Relaxed structures: Cs2InBr4Cl

In Cs2InBr4Cl, every Cs atom was replaced by K, Rb or Tl. Each began in the structure of Cs2InBr4Cl, and the atoms and the lattice relaxed within its symmetry.

K2InBr4Cl (I4mm), unstable to distortion according to a learned potential, relaxed in PBEsol (Quantum ESPRESSO):
{"group": "I4mm", "cell": {"a": 7.793, "c": 9.16}, "sites": [["Br", "8c", 0.2338, 0.2338, 0.7343], ["Cl", "2a", 0, 0, 0.049], ["In", "2a", 0, 0, 0.7897], ["K", "4b", 0, 0.5, 0.4983]]}

K2InBr4Cl (I4mm), unstable to distortion according to a learned potential, relaxed in HSE06 (VASP):
{"group": "I4mm", "cell": {"a": 7.942, "c": 9.446}, "sites": [["Br", "8c", 0.2298, 0.2298, 0.7338], ["Cl", "2a", 0, 0, 0.0399], ["In", "2a", 0, 0, 0.7886], ["K", "4b", 0, 0.5, 0.0045]]}

Rb2InBr4Cl (I4mm), unstable to distortion according to a learned potential, relaxed in PBEsol (Quantum ESPRESSO):
{"group": "I4mm", "cell": {"a": 7.811, "c": 9.544}, "sites": [["Br", "8c", 0.2335, 0.2335, 0.7372], ["Cl", "2a", 0, 0, 0.0408], ["In", "2a", 0, 0, 0.7911], ["Rb", "4b", 0, 0.5, 0.496]]}

Rb2InBr4Cl (I4mm), unstable to distortion according to a learned potential, relaxed in HSE06 (VASP):
{"group": "I4mm", "cell": {"a": 8.001, "c": 9.79}, "sites": [["Br", "8c", 0.2284, 0.2284, 0.7374], ["Cl", "2a", 0, 0, 0.0344], ["In", "2a", 0, 0, 0.7911], ["Rb", "4b", 0, 0.5, 0.4987]]}

Tl2InBr4Cl (I4mm), unstable to distortion according to a learned potential, relaxed in PBEsol (Quantum ESPRESSO):
{"group": "I4mm", "cell": {"a": 7.678, "c": 9.439}, "sites": [["Br", "8c", 0.2368, 0.2368, 0.7251], ["Cl", "2a", 0, 0, 0.0331], ["In", "2a", 0, 0, 0.7819], ["Tl", "4b", 0, 0.5, 0.0286]]}

Tl2InBr4Cl (I4mm), unstable to distortion according to a learned potential, relaxed in HSE06 (VASP) (doubtful: it relaxed to a cell whose proportions differ from the given one's by over 8%):
{"group": "I4mm", "cell": {"a": 7.821, "c": 10.642}, "sites": [["Br", "8c", 0.2328, 0.2328, 0.722], ["Cl", "2a", 0, 0, 0.0016], ["In", "2a", 0, 0, 0.7777], ["Tl", "4b", 0, 0.5, 0.0526]]}

Tl2InBr4Cl (I4mm), held on the lattice of Cs2InBr4Cl, relaxed in r2SCAN (VASP):
{"group": "I4mm", "cell": {"a": 7.968, "c": 10.256}, "sites": [["Br", "8c", 0.23, 0.23, 0.721], ["Cl", "2a", 0, 0, 0.0107], ["In", "2a", 0, 0, 0.7779], ["Tl", "4b", 0, 0.5, 0.05]]}

Tl2InBr4Cl (I4mm), held on the lattice of Cs2InBr4Cl, relaxed in PBEsol (Quantum ESPRESSO):
{"group": "I4mm", "cell": {"a": 7.858, "c": 10.053}, "sites": [["Br", "8c", 0.2317, 0.2317, 0.719], ["Cl", "2a", 0, 0, 0.0147], ["In", "2a", 0, 0, 0.7779], ["Tl", "4b", 0, 0.5, 0.0521]]}

Tl2InBr4Cl (I4mm), held on the lattice of Cs2InBr4Cl, relaxed in HSE06 (VASP):
{"group": "I4mm", "cell": {"a": 8.127, "c": 10.293}, "sites": [["Br", "8c", 0.2245, 0.2245, 0.7183], ["Cl", "2a", 0, 0, 0.0079], ["In", "2a", 0, 0, 0.7767], ["Tl", "4b", 0, 0.5, 0.0573]]}
